Relaxed structures: Na2MnCoAs2

Biaxial strain was applied to Na2MnCoAs2 in the (110) plane. Positive strain is tensile. The atoms and the rest of the lattice relaxed, so that the only stress is the imposed one.

Na2MnCoAs2 (P-4m2), -1.6% biaxial strain in the (110) plane, spin-polarized, relaxed in PBEsol (VASP) (doubtful):
{"group": "C222", "cell": {"a": 5.409, "b": 5.532, "c": 6.877}, "sites": [["As", "4k", 0.25, 0.25, 0.3032], ["Co", "2d", 0, 0, 0.5], ["Mn", "2c", 0, 0.5, 0.5], ["Na", "4k", 0.25, 0.25, 0.8525]]}

Na2MnCoAs2 (P-4m2), -0.8% biaxial strain in the (110) plane, spin-polarized, relaxed in PBEsol (VASP) (doubtful):
{"group": "C222", "cell": {"a": 5.453, "b": 5.514, "c": 6.933}, "sites": [["As", "4k", 0.25, 0.25, 0.3044], ["Co", "2d", 0, 0, 0.5], ["Mn", "2c", 0, 0.5, 0.5], ["Na", "4k", 0.25, 0.25, 0.8515]]}

Na2MnCoAs2 (P-4m2), +0.8% biaxial strain in the (110) plane, spin-polarized, relaxed in PBEsol (VASP) (doubtful):
{"group": "C222", "cell": {"a": 5.48, "b": 5.541, "c": 7.045}, "sites": [["As", "4k", 0.25, 0.25, 0.6929], ["Co", "2d", 0, 0, 0.5], ["Mn", "2c", 0, 0.5, 0.5], ["Na", "4k", 0.25, 0.25, 0.1508]]}

Na2MnCoAs2 (P-4m2), +1.6% biaxial strain in the (110) plane, spin-polarized, relaxed in PBEsol (VASP) (doubtful):
{"group": "C222", "cell": {"a": 5.464, "b": 5.585, "c": 7.101}, "sites": [["As", "4k", 0.25, 0.25, 0.6914], ["Co", "2d", 0, 0, 0.5], ["Mn", "2c", 0, 0.5, 0.5], ["Na", "4k", 0.25, 0.25, 0.1521]]}

Na2MnCoAs2 (P-4m2), +1.6% biaxial strain in the (110) plane, other dimensions held, spin-polarized, relaxed in PBEsol (VASP) (doubtful):
{"group": "C222", "cell": {"a": 5.497, "b": 5.585, "c": 7.101}, "sites": [["As", "4k", 0.25, 0.25, 0.6909], ["Co", "2d", 0, 0, 0.5], ["Mn", "2c", 0, 0.5, 0.5], ["Na", "4k", 0.25, 0.25, 0.1527]]}
